Relaxed structures: Sr4Zn

Films of Sr4Zn were cut with (001) or (101) faces. Each has the bulk's composition, and bare surfaces. The in-plane lattice was held at the bulk's, and all atoms relaxed.

The (001) surface of Sr4Zn (I4/m), 8.0 Å film, relaxed in r2SCAN (VASP):
20
Lattice="10.4456 0 0 0 10.4456 0 0 0 19.0187" pbc="T T F"
Sr 2.852 0.787 6.414
Sr 9.658 2.852 6.414
Sr 0.787 7.594 6.414
Sr 7.594 9.658 6.414
Zn 5.223 5.223 6.905
Zn 0 0 8.159
Sr 5.965 2.543 8.623
Sr 2.543 4.481 8.623
Sr 7.902 5.965 8.623
Sr 4.481 7.902 8.623
Sr 2.68 0.742 10.395
Sr 9.704 2.68 10.395
Sr 0.742 7.766 10.395
Sr 7.766 9.704 10.395
Zn 5.223 5.223 10.86
Zn 0 0 12.114
Sr 6.01 2.371 12.605
Sr 2.371 4.436 12.605
Sr 8.074 6.01 12.605
Sr 4.436 8.074 12.605

The (001) surface of Sr4Zn (I4/m), 8.0 Å film, relaxed in PBEsol (GPAW):
20
Lattice="10.2004 0 0 0 10.2004 0 0 0 19.0187" pbc="T T F"
Sr 2.793 0.794 6.453
Sr 9.406 2.793 6.453
Sr 0.794 7.407 6.453
Sr 7.407 9.406 6.453
Zn 5.1 5.1 6.933
Zn 0 0 8.234
Sr 5.845 2.465 8.639
Sr 2.465 4.356 8.639
Sr 7.735 5.845 8.639
Sr 4.356 7.735 8.639
Sr 2.635 0.744 10.38
Sr 9.456 2.635 10.38
Sr 0.744 7.566 10.38
Sr 7.566 9.456 10.38
Zn 5.1 5.1 10.785
Zn 0 0 12.085
Sr 5.895 2.307 12.566
Sr 2.307 4.306 12.566
Sr 7.894 5.895 12.566
Sr 4.306 7.894 12.566

The (101) surface of Sr4Zn (I4/m), 14.9 Å film, relaxed in r2SCAN (VASP):
20
Lattice="7.6641 0.003 0 -0.5489 7.6445 0 0 0 27.4389" pbc="T T F"
Sr 4.87 6.185 6.429
Sr 0.944 7.48 7.153
Zn 6.414 0.921 8.403
Sr 3.78 2.757 8.894
Sr -0.241 3.979 9.42
Sr 3.954 6.779 10.215
Sr 0.55 0.379 11.002
Zn 5.439 2.085 11.753
Sr 2.628 3.736 12.706
Sr 6.234 4.889 13.411
Sr 3.578 0.25 14.028
Sr 7.184 1.402 14.733
Zn 4.372 3.053 15.686
Sr 1.598 4.757 16.437
Sr 5.309 6.004 17.224
Sr 2.389 1.156 18.019
Sr 6.032 2.381 18.545
Zn 3.398 4.218 19.036
Sr 0.655 5.3 20.286
Sr 4.393 6.598 21.01

The (101) surface of Sr4Zn (I4/m), 14.9 Å film, relaxed in PBEsol (GPAW):
20
Lattice="7.4872 0.0002 0 -0.539 7.4678 0 0 0 27.4389" pbc="T T F"
Sr 4.857 5.912 6.54
Sr 1.021 7.228 7.248
Zn 6.322 0.873 8.46
Sr 3.688 2.664 8.983
Sr -0.222 3.888 9.516
Sr 3.906 6.569 10.262
Sr 0.603 0.354 11.032
Zn 5.336 2.022 11.791
Sr 2.544 3.641 12.733
Sr 6.086 4.816 13.418
Sr 3.497 0.2 14.021
Sr 7.039 1.375 14.706
Zn 4.248 2.994 15.648
Sr 1.493 4.662 16.407
Sr 5.139 5.915 17.177
Sr 2.318 1.128 17.923
Sr 5.896 2.352 18.456
Zn 3.261 4.143 18.979
Sr 0.537 5.256 20.19
Sr 4.188 6.572 20.898
